Relaxed structures: InScAlN3

The amount of O in InScAlN3 was varied, by putting it in place of one N atom (next to 3 In and 3 Sc) in cells of 24 and 12 atoms. In each cell the atoms and the lattice relaxed.

O substituting for N (next to 3 In and 3 Sc) in InScAlN3 (P3m1), 8.33% O, relaxed in r2SCAN (VASP):
{"group": "P3m1", "cell": {"a": 6.235, "c": 7.7}, "sites": [["Al", "1a", 0, 0, 0.3281], ["Al", "3d", 0.5013, 0.0025, 0.327], ["In", "1b", "1/3", "2/3", 0.6614], ["In", "3d", 0.3391, 0.1695, 0.6565], ["N", "1b", "1/3", "2/3", 0.1881], ["N", "1c", "2/3", "1/3", 0.4692], ["N", "3d", 0.165, 0.33, 0.4769], ["N", "3d", 0.3321, 0.166, 0.1854], ["N", "3d", 0.5002, 0.0004, 0.8389], ["O", "1a", 0, 0, 0.8472], ["Sc", "1c", "2/3", "1/3", 0.0094], ["Sc", "3d", 0.1685, 0.3369, 0.0142]]}

O substituting for N (next to 3 In and 3 Sc) in InScAlN3 (P3m1), 8.33% O, relaxed in PBEsol (VASP):
{"group": "P3m1", "cell": {"a": 6.22, "c": 7.673}, "sites": [["Al", "1a", 0, 0, 0.3272], ["Al", "3d", 0.5011, 0.0022, 0.3264], ["In", "1b", "1/3", "2/3", 0.6621], ["In", "3d", 0.3392, 0.1696, 0.657], ["N", "1b", "1/3", "2/3", 0.1866], ["N", "1c", "2/3", "1/3", 0.4689], ["N", "3d", 0.1651, 0.3302, 0.4766], ["N", "3d", 0.332, 0.166, 0.1839], ["N", "3d", 0.5001, 0.0003, 0.8407], ["O", "1a", 0, 0, 0.8501], ["Sc", "1c", "2/3", "1/3", 0.0095], ["Sc", "3d", 0.1684, 0.3368, 0.014]]}

O substituting for N (next to 3 In and 3 Sc) in InScAlN3 (P3m1), 16.7% O, spin-polarized, relaxed in r2SCAN (VASP):
12
Lattice="3.1153 0 0 -1.5576 2.6979 0 0 0 16.0573" pbc="T T T"
N 0 1.799 1.309
Al 1.558 0.899 2.403
N 0 0 3.488
In 0 1.799 5.006
O 1.558 0.899 7.288
Sc 0 0 8.338
N 0 1.799 9.707
Al 1.558 0.899 10.788
N 0 0 11.933
In 0 1.799 13.332
N 1.558 0.899 14.765
Sc 0 0 16.015

O substituting for N (next to 3 In and 3 Sc) in InScAlN3 (P3m1), 16.7% O, spin-polarized, relaxed in PBEsol (VASP):
12
Lattice="3.1057 0 0 -1.5528 2.6896 0 0 0 15.9312" pbc="T T T"
N 0 1.793 1.3
Al 1.553 0.897 2.398
N 0 0 3.488
In 0 1.793 4.989
O 1.553 0.897 7.2
Sc 0 0 8.257
N 0 1.793 9.602
Al 1.553 0.897 10.694
N 0 0 11.826
In 0 1.793 13.237
N 1.553 0.897 14.66
Sc 0 0 15.901
